Relaxed structures: RbAsF6

One point defect at a time was put into RbAsF6: F vacancy; Rb interstitial; O interstitial. The perfect cell has 24 atoms. Its lattice was held, and the atoms relaxed.

RbAsF6 (R-3), relaxed in PBEsol:
{"group": "R-3", "cell": {"a": 7.604, "c": 7.531}, "sites": [["As", "3a", 0, 0, 0], ["F", "18f", 0.073, 0.8605, 0.1359], ["Rb", "3b", 0, 0, 0.5]]}

RbAsF6 (R-3), relaxed in r2SCAN+D4:
{"group": "R-3", "cell": {"a": 7.41, "c": 7.432}, "sites": [["As", "3a", 0, 0, 0], ["F", "18f", 0.0596, 0.2134, 0.1366], ["Rb", "3b", 0, 0, 0.5]]}

A neutral F vacancy in RbAsF6 (R-3), 24-atom cell, spin-polarized, relaxed in r2SCAN:
23
Lattice="0 0 -7.4827 7.4623 0 0 -3.7311 -6.4625 0" pbc="T T T"
As 3.694 -6.444 -7.481
F 3.345 -5.08 -6.455
F 6.418 -0.976 -6.473
F 1.328 -0.363 -6.472
Rb 3.704 -2.124 -6.292
F 0.281 -5.71 -6.089
F 1.015 -3.265 -6.074
F -1.388 -3.88 -5.847
As 0.036 -4.31 -4.965
F -0.939 -5.345 -3.843
F -0.21 -2.924 -3.825
Rb 0.137 -0.066 -3.74
F 2.428 -1.771 -3.611
F 4.087 -3.551 -3.538
F 4.809 -1.198 -3.524
As 3.744 -2.164 -2.541
F 2.675 -3.132 -1.565
F 5.06 -2.566 -1.479
F 3.377 -0.788 -1.545
Rb -0.068 -4.286 -1.166
F 2.338 -6.055 -1.018
F -2.755 -5.447 -1.006
F 0.318 -1.343 -1.023

A neutral F vacancy in RbAsF6 (R-3), 24-atom cell, spin-polarized, relaxed in PBEsol:
23
Lattice="0 0 -7.5312 7.6042 0 0 -3.8021 -6.5855 0" pbc="T T T"
As 3.75 -6.561 -7.519
F 3.482 -5.17 -6.487
F 6.472 -0.911 -6.509
F 1.288 -0.448 -6.492
Rb 3.745 -2.148 -6.342
F 0.157 -5.814 -6.163
F 1.061 -3.401 -6.151
F -1.409 -3.855 -5.865
As 0.016 -4.39 -5.021
F -0.974 -5.387 -3.849
F -0.077 -2.999 -3.835
F 2.538 -1.735 -3.652
Rb 0.206 -0.111 -3.744
F 4.087 -3.633 -3.565
F 4.961 -1.314 -3.546
As 3.826 -2.218 -2.563
F 2.683 -3.118 -1.586
F 3.536 -0.812 -1.561
F 5.115 -2.705 -1.483
Rb -0.083 -4.359 -1.181
F 2.421 -6.085 -1.025
F -2.763 -5.631 -0.998
F 0.225 -1.368 -1.017

A neutral F vacancy in RbAsF6 (R-3), 24-atom cell, spin-polarized, relaxed in r2SCAN+D4:
23
Lattice="0 0 -7.4318 7.4103 0 0 -3.7052 -6.4175 0" pbc="T T T"
F 3.311 -5.041 -6.413
F 6.385 -0.989 -6.428
F 1.34 -0.347 -6.433
Rb 3.686 -2.113 -6.247
F 0.312 -5.679 -6.033
F 1.013 -3.227 -6.023
F -1.381 -3.87 -5.816
As 0.039 -4.279 -4.918
F -0.936 -5.318 -3.804
F -0.235 -2.891 -3.789
Rb 0.115 -0.052 -3.725
F 2.39 -1.762 -3.585
F 4.063 -3.526 -3.527
F 4.766 -1.168 -3.506
As 3.713 -2.146 -2.523
F 2.656 -3.128 -1.547
F 5.036 -2.541 -1.468
F 3.338 -0.779 -1.519
Rb -0.062 -4.26 -1.15
F 2.311 -6.028 -1.023
F -2.739 -5.394 -1.018
F 0.335 -1.342 -1.031
As 3.674 -6.401 -0.007

A neutral O interstitial in RbAsF6 (R-3), 24-atom cell, relaxed in r2SCAN:
25
Lattice="0 0 -7.4827 7.4623 0 0 -3.7311 -6.4625 0" pbc="T T T"
F 1.351 -0.423 -6.568
F 3.437 -5.083 -6.531
F 6.438 -0.974 -6.43
F 0.175 -5.667 -6.33
F 0.87 -3.314 -6.295
Rb 3.682 -2.161 -6.259
F -1.48 -3.912 -5.921
As 0.021 -4.359 -5.18
O 1.694 -4.801 -4.563
F -0.801 -5.419 -4.069
F -0.141 -3.063 -4.023
Rb 0.186 -0.145 -3.794
F 2.461 -1.907 -3.626
F 4.837 -1.296 -3.543
F 4.189 -3.634 -3.351
F 1.633 -4.953 -3.146
As 3.763 -2.181 -2.497
F 3.349 -0.722 -1.651
F 2.696 -3.063 -1.45
F 5.06 -2.455 -1.366
Rb -0.254 -4.266 -1.299
F -2.796 -5.543 -1.124
F 0.234 -1.412 -1.052
F 2.275 -6.099 -0.97
As 7.409 -0.025 -0.039

A neutral O interstitial in RbAsF6 (R-3), 24-atom cell, relaxed in PBEsol:
25
Lattice="0 0 -7.5312 7.6042 0 0 -3.8021 -6.5855 0" pbc="T T T"
F 1.355 -0.525 -6.601
F 3.613 -5.203 -6.527
F 6.544 -0.94 -6.452
F 0.079 -5.761 -6.355
F 0.923 -3.441 -6.346
Rb 3.759 -2.201 -6.327
F -1.472 -3.895 -5.947
As 0.014 -4.427 -5.204
O 1.681 -4.938 -4.592
F -0.862 -5.437 -4.069
F -0.073 -3.105 -4.047
Rb 0.184 -0.15 -3.808
F 2.549 -1.848 -3.681
F 4.971 -1.39 -3.582
F 4.17 -3.699 -3.412
F 1.618 -5.139 -3.181
As 3.834 -2.22 -2.541
F 3.509 -0.739 -1.67
F 2.701 -3.051 -1.501
F 5.116 -2.589 -1.397
Rb -0.262 -4.336 -1.308
F -2.799 -5.715 -1.11
F 0.157 -1.431 -1.055
F 2.371 -6.131 -0.937
As 7.566 -0.03 -0.016

A neutral O interstitial in RbAsF6 (R-3), 24-atom cell, relaxed in r2SCAN+D4:
25
Lattice="0 0 -7.4318 7.4103 0 0 -3.7052 -6.4175 0" pbc="T T T"
F 3.4 -5.038 -6.487
F 1.352 -0.41 -6.519
F 6.393 -0.979 -6.38
F 0.188 -5.637 -6.298
F 0.864 -3.277 -6.261
Rb 3.656 -2.145 -6.208
F -1.481 -3.895 -5.895
As 0.021 -4.33 -5.15
O 1.695 -4.758 -4.532
F -0.795 -5.396 -4.042
F -0.155 -3.036 -3.994
Rb 0.187 -0.144 -3.771
F 2.431 -1.905 -3.599
F 4.802 -1.272 -3.52
F 4.176 -3.614 -3.33
F 1.633 -4.91 -3.116
As 3.737 -2.166 -2.474
F 3.309 -0.712 -1.627
F 2.68 -3.059 -1.425
Rb -0.253 -4.237 -1.295
F 5.035 -2.429 -1.344
F -2.781 -5.491 -1.127
F 0.245 -1.409 -1.052
F 2.244 -6.068 -0.971
As 7.355 -0.025 -0.042
